Relaxed structures: ZrTiSe3Te

Sheets with different numbers of (100) layers were taken from layered ZrTiSe3Te, stacked as in the bulk. Indices refer to the conventional cell of the ordered crystal (Pm). Each sheet stands free in vacuum, and its atoms and in-plane lattice relaxed.

A sheet of ZrTiSe3Te (Pm), 1 layer, relaxed in PBE+D3(BJ) (VASP):
6
Lattice="3.6276 0 0 0 6.3739 0 0 0 16.4864" pbc="T T F"
Se 0 4.332 6.51
Se 1.814 0.998 6.618
Zr 1.814 3.219 8.07
Ti 0 6.336 8.122
Se 1.814 5.375 9.673
Te 0 2.048 10.02

A sheet of ZrTiSe3Te (Pm), 2 layers, relaxed in PBE+D3(BJ) (VASP):
12
Lattice="3.6229 0 0 0 6.3569 0 0 0 22.6284" pbc="T T F"
Se 0 4.326 6.471
Se 1.811 0.984 6.588
Zr 1.811 3.209 8.033
Ti 0 6.318 8.104
Se 1.811 5.35 9.657
Te 0 2.043 9.961
Se 0 4.309 12.678
Se 1.811 0.986 12.797
Zr 1.811 3.21 14.251
Ti 0 6.309 14.291
Se 1.811 5.355 15.853
Te 0 2.03 16.195
